Relaxed structures: WS2

In WS2, one S atom in 16 was replaced by P or As. All runs used one cell of 24 atoms, in which the atoms and the lattice relaxed.

P substituting for S in WS2 (P63/mmc), 1 in 16, relaxed in rev-vdW-DF2 (VASP):
{"group": "P3m1", "cell": {"a": 6.366, "c": 12.198}, "sites": [["P", "1a", 0, 0, 0.6178], ["S", "1a", 0, 0, 0.8771], ["S", "1b", "1/3", "2/3", 0.1233], ["S", "1b", "1/3", "2/3", 0.3806], ["S", "3d", 0.0026, 0.5013, 0.8766], ["S", "3d", 0.3319, 0.1659, 0.3807], ["S", "3d", 0.3338, 0.1669, 0.1229], ["S", "3d", 0.5004, 0.0008, 0.6202], ["W", "1a", 0, 0, 0.2515], ["W", "1b", "1/3", "2/3", 0.7476], ["W", "3d", 0.3323, 0.1661, 0.748], ["W", "3d", 0.5001, 0.0002, 0.2522]]}

As substituting for S in WS2 (P63/mmc), 1 in 16, relaxed in rev-vdW-DF2 (VASP):
{"group": "P3m1", "cell": {"a": 6.377, "c": 12.249}, "sites": [["As", "1a", 0, 0, 0.6079], ["S", "1a", 0, 0, 0.8767], ["S", "1b", "1/3", "2/3", 0.1227], ["S", "1b", "1/3", "2/3", 0.3789], ["S", "3d", 0.0027, 0.5014, 0.8784], ["S", "3d", 0.3326, 0.1663, 0.3788], ["S", "3d", 0.3336, 0.1668, 0.1224], ["S", "3d", 0.5003, 0.0005, 0.6233], ["W", "1a", 0, 0, 0.2506], ["W", "1b", "1/3", "2/3", 0.75], ["W", "3d", 0.3346, 0.1673, 0.7506], ["W", "3d", 0.5001, 0.0001, 0.2509]]}
